Relaxed structures: Hf2ZrNbO8

A uniaxial stress strained Hf2ZrNbO8 along [100]. Positive strain is tensile. Indices refer to the conventional cell of the ordered crystal (Amm2). On the tetragonal axes of the simpler crystal in which Nb and Zr aren't told apart, [100] is of the type <100>. The atoms and the rest of the lattice relaxed, so that the only stress is the imposed one.

Hf2ZrNbO8 (Amm2), -0.75% uniaxial strain along [100], relaxed in PBEsol (GPAW):
{"group": "Amm2", "cell": {"a": 3.533, "b": 7.157, "c": 10.213}, "sites": [["Hf", "4d", 0, 0.247, 0.2489], ["Nb", "2b", 0.5, 0, 0.9983], ["O", "2a", 0, 0, 0.1447], ["O", "2a", 0, 0, 0.3954], ["O", "2a", 0, 0, 0.6494], ["O", "2a", 0, 0, 0.9038], ["O", "4e", 0.5, 0.2461, 0.1012], ["O", "4e", 0.5, 0.247, 0.8536], ["Zr", "2b", 0.5, 0, 0.5011]]}

Hf2ZrNbO8 (Amm2), +0.75% uniaxial strain along [100], relaxed in PBEsol (GPAW):
{"group": "Amm2", "cell": {"a": 3.587, "b": 7.093, "c": 10.198}, "sites": [["Hf", "4d", 0, 0.2472, 0.2499], ["Nb", "2b", 0.5, 0, 0.9978], ["O", "2a", 0, 0, 0.1442], ["O", "2a", 0, 0, 0.3964], ["O", "2a", 0, 0, 0.6486], ["O", "2a", 0, 0, 0.9041], ["O", "4e", 0.5, 0.2458, 0.1017], ["O", "4e", 0.5, 0.2476, 0.8527], ["Zr", "2b", 0.5, 0, 0.5004]]}

Hf2ZrNbO8 (Amm2), +1.5% uniaxial strain along [100], relaxed in PBEsol (GPAW):
{"group": "Amm2", "cell": {"a": 3.613, "b": 7.061, "c": 10.193}, "sites": [["Hf", "4d", 0, 0.2473, 0.2505], ["Nb", "2b", 0.5, 0, 0.9975], ["O", "2a", 0, 0, 0.144], ["O", "2a", 0, 0, 0.3969], ["O", "2a", 0, 0, 0.6483], ["O", "2a", 0, 0, 0.9042], ["O", "4e", 0.5, 0.2456, 0.1019], ["O", "4e", 0.5, 0.2479, 0.8522], ["Zr", "2b", 0.5, 0, 0.5001]]}

Hf2ZrNbO8 (Amm2), +1.5% uniaxial strain along [100], other dimensions held, relaxed in PBEsol (GPAW):
{"group": "Amm2", "cell": {"a": 3.613, "b": 7.124, "c": 10.205}, "sites": [["Hf", "4d", 0, 0.2471, 0.2501], ["Nb", "2b", 0.5, 0, 0.9977], ["O", "2a", 0, 0, 0.1452], ["O", "2a", 0, 0, 0.3974], ["O", "2a", 0, 0, 0.6495], ["O", "2a", 0, 0, 0.9049], ["O", "4e", 0.5, 0.2455, 0.1007], ["O", "4e", 0.5, 0.248, 0.8517], ["Zr", "2b", 0.5, 0, 0.5003]]}
